Relaxed structures: Be4ReGa

A uniaxial stress strained Be4ReGa along [111]. Positive strain is tensile. The atoms and the rest of the lattice relaxed, so that the only stress is the imposed one.

Be4ReGa (F-43m), +1% uniaxial strain along [111], relaxed in PBEsol (VASP):
{"group": "R3m", "cell": {"a": 4.344, "c": 10.794}, "sites": [["Be", "3a", 0, 0, 0.8789], ["Be", "9b", 0.1706, 0.3413, 0.7078], ["Ga", "3a", 0, 0, 0.4976], ["Re", "3a", 0, 0, 0.2499]]}

Be4ReGa (F-43m), +2% uniaxial strain along [111], relaxed in PBEsol (VASP):
{"group": "R3m", "cell": {"a": 4.328, "c": 10.901}, "sites": [["Be", "3a", 0, 0, 0.1203], ["Be", "9b", 0.0077, 0.5039, 0.6251], ["Ga", "3a", 0, 0, 0.5043], ["Re", "3a", 0, 0, 0.7501]]}

Be4ReGa (F-43m), +3% uniaxial strain along [111], relaxed in PBEsol (VASP):
{"group": "R3m", "cell": {"a": 4.313, "c": 11.007}, "sites": [["Be", "3a", 0, 0, 0.1195], ["Be", "9b", 0.0074, 0.5037, 0.6247], ["Ga", "3a", 0, 0, 0.5061], ["Re", "3a", 0, 0, 0.7502]]}

Be4ReGa (F-43m), +3% uniaxial strain along [111], other dimensions held, relaxed in PBEsol (VASP):
{"group": "R3m", "cell": {"a": 4.363, "c": 11.007}, "sites": [["Be", "3a", 0, 0, 0.12], ["Be", "9b", 0.008, 0.504, 0.6251], ["Ga", "3a", 0, 0, 0.5047], ["Re", "3a", 0, 0, 0.7501]]}
